Relaxed structures: Sc2HfZr2Co2

A uniaxial stress strained Sc2HfZr2Co2 along [100]. Positive strain is tensile. Indices refer to the conventional cell of the ordered crystal (P1). The atoms and the rest of the lattice relaxed, so that the only stress is the imposed one.

Sc2HfZr2Co2 (P1), -2% uniaxial strain along [100], relaxed in r2SCAN:
14
Lattice="5.6649 0.0214 -0.008 1.8929 -0.004 6.3782 1.5996 -7.4535 -2.24" pbc="T T T"
Sc 4.333 -6.025 -1.337
Co 6.758 -5.689 -0.362
Zr 5.505 -3.204 0.031
Zr 2.679 -4.218 0.917
Co 1.456 -1.761 1.279
Sc 5.276 -6.016 1.85
Sc 3.895 -1.418 2.283
Co 7.686 -5.668 2.858
Hf 6.477 -3.219 3.216
Zr 6.615 0.003 3.179
Hf 3.494 -7.456 4.138
Zr 3.644 -4.219 4.101
Co 2.399 -1.757 4.492
Sc 4.832 -1.408 5.457

Sc2HfZr2Co2 (P1), -2% uniaxial strain along [100], relaxed in PBEsol:
14
Lattice="5.5762 -0.0056 0.0146 1.8886 -0.0041 6.3487 1.6007 -7.3734 -2.2308" pbc="T T T"
Sc 4.278 -5.959 -1.32
Co 6.698 -5.692 -0.338
Zr 5.44 -3.215 0.05
Zr 2.669 -4.155 0.912
Co 1.426 -1.7 1.286
Sc 5.215 -5.953 1.855
Sc 3.857 -1.428 2.279
Co 7.626 -5.667 2.846
Hf 6.399 -3.225 3.218
Zr 6.522 -0.023 3.188
Hf 3.489 -7.374 4.117
Zr 3.62 -4.163 4.087
Co 2.37 -1.704 4.476
Sc 4.794 -1.424 5.446

Sc2HfZr2Co2 (P1), -1% uniaxial strain along [100], relaxed in r2SCAN:
14
Lattice="5.7227 0.0188 -0.0151 1.9042 -0.0042 6.3543 1.6221 -7.4287 -2.235" pbc="T T T"
Sc 4.381 -6.007 -1.341
Co 6.826 -5.671 -0.368
Zr 5.565 -3.2 0.025
Zr 2.706 -4.198 0.908
Co 1.471 -1.756 1.274
Sc 5.33 -5.998 1.835
Sc 3.935 -1.413 2.27
Co 7.761 -5.651 2.838
Hf 6.54 -3.216 3.2
Zr 6.678 0.001 3.16
Hf 3.528 -7.431 4.119
Zr 3.675 -4.201 4.08
Co 2.423 -1.753 4.47
Sc 4.876 -1.405 5.436

Sc2HfZr2Co2 (P1), -1% uniaxial strain along [100], relaxed in PBEsol:
14
Lattice="5.633 -0.0021 0.0072 1.899 -0.0046 6.3278 1.615 -7.3402 -2.2244" pbc="T T T"
Sc 4.318 -5.934 -1.321
Co 6.757 -5.656 -0.342
Zr 5.492 -3.203 0.046
Zr 2.692 -4.129 0.905
Co 1.441 -1.699 1.279
Sc 5.261 -5.929 1.845
Sc 3.895 -1.417 2.267
Co 7.691 -5.635 2.831
Hf 6.455 -3.213 3.205
Zr 6.585 -0.019 3.17
Hf 3.514 -7.342 4.103
Zr 3.649 -4.138 4.068
Co 2.392 -1.703 4.458
Sc 4.837 -1.414 5.425

Sc2HfZr2Co2 (P1), +1% uniaxial strain along [100], relaxed in r2SCAN:
14
Lattice="5.8379 0.0141 -0.0276 1.9292 -0.006 6.3079 1.6656 -7.3817 -2.2231" pbc="T T T"
Sc 4.476 -5.974 -1.344
Co 6.959 -5.637 -0.376
Zr 5.684 -3.191 0.017
Zr 2.758 -4.161 0.893
Co 1.504 -1.748 1.264
Sc 5.439 -5.967 1.811
Sc 4.016 -1.404 2.246
Co 7.909 -5.622 2.806
Zr 6.806 -0.003 3.124
Hf 6.668 -3.21 3.172
Zr 3.739 -4.168 4.039
Co 2.473 -1.746 4.426
Sc 4.966 -1.399 5.393
Hf 1.932 -0.006 6.307

Sc2HfZr2Co2 (P1), +1% uniaxial strain along [100], relaxed in PBEsol:
14
Lattice="5.7464 0.0024 -0.0059 1.9223 -0.0062 6.2877 1.6459 -7.2786 -2.2116" pbc="T T T"
Sc 4.398 -5.888 -1.322
Co 6.879 -5.593 -0.349
Zr 5.599 -3.182 0.038
Zr 2.74 -4.084 0.893
Co 1.471 -1.696 1.267
Sc 5.354 -5.885 1.826
Sc 3.975 -1.397 2.245
Co 7.826 -5.577 2.806
Zr 6.71 -0.014 3.137
Hf 6.572 -3.193 3.181
Zr 3.709 -4.093 4.033
Hf 3.568 -7.282 4.075
Co 2.436 -1.698 4.421
Sc 4.926 -1.396 5.385

Sc2HfZr2Co2 (P1), +2% uniaxial strain along [100], relaxed in r2SCAN:
14
Lattice="5.8972 0.0126 -0.0335 1.9431 -0.0063 6.2855 1.6873 -7.3578 -2.2181" pbc="T T T"
Sc 4.524 -5.957 -1.346
Co 7.026 -5.618 -0.38
Zr 5.745 -3.185 0.014
Zr 2.783 -4.145 0.884
Co 1.522 -1.743 1.256
Sc 5.495 -5.95 1.799
Sc 4.058 -1.4 2.234
Co 7.984 -5.604 2.79
Zr 6.872 -0.005 3.107
Hf 6.735 -3.204 3.158
Zr 3.772 -4.152 4.018
Co 2.501 -1.742 4.407
Sc 5.014 -1.395 5.372
Hf 1.945 -0.006 6.284

Sc2HfZr2Co2 (P1), +2% uniaxial strain along [100], relaxed in PBEsol:
14
Lattice="5.8048 0.0063 -0.012 1.9354 -0.0066 6.2683 1.6605 -7.247 -2.2054" pbc="T T T"
Sc 4.438 -5.864 -1.322
Co 6.941 -5.56 -0.351
Zr 5.654 -3.171 0.035
Zr 2.764 -4.06 0.887
Co 1.486 -1.693 1.26
Sc 5.402 -5.861 1.817
Sc 4.017 -1.387 2.234
Co 7.895 -5.547 2.794
Zr 6.775 -0.01 3.121
Hf 6.633 -3.181 3.169
Zr 3.74 -4.069 4.016
Hf 3.596 -7.251 4.062
Co 2.46 -1.695 4.403
Sc 4.973 -1.386 5.365

Sc2HfZr2Co2 (P1), +2% uniaxial strain along [100], other dimensions held, relaxed in r2SCAN:
14
Lattice="5.8972 0.0161 -0.0221 1.9555 -0.0049 6.3309 1.6785 -7.4036 -2.2297" pbc="T T T"
Sc 4.526 -5.989 -1.348
Co 7.028 -5.647 -0.372
Zr 5.748 -3.193 0.024
Zr 2.777 -4.178 0.897
Co 1.518 -1.757 1.269
Sc 5.503 -5.981 1.818
Sc 4.053 -1.41 2.26
Co 7.991 -5.631 2.822
Hf 6.745 -3.214 3.191
Zr 0.981 -0.018 3.163
Zr 3.773 -4.184 4.054
Co 2.502 -1.755 4.443
Sc 5.016 -1.403 5.42
Hf 1.958 -0.005 6.33

Sc2HfZr2Co2 (P1), +2% uniaxial strain along [100], other dimensions held, relaxed in PBEsol:
14
Lattice="5.8048 0.0014 0.0004 1.9489 -0.0048 6.308 1.662 -7.3072 -2.2184" pbc="T T T"
Sc 4.449 -5.909 -1.325
Co 6.953 -5.611 -0.345
Zr 5.662 -3.189 0.045
Zr 2.762 -4.104 0.896
Co 1.484 -1.707 1.271
Sc 5.42 -5.904 1.832
Sc 4.013 -1.406 2.258
Co 7.913 -5.595 2.822
Hf 6.649 -3.202 3.198
Zr 6.782 -0.015 3.153
Zr 3.746 -4.112 4.046
Hf 3.611 -7.31 4.089
Co 2.463 -1.708 4.435
Sc 4.976 -1.404 5.409
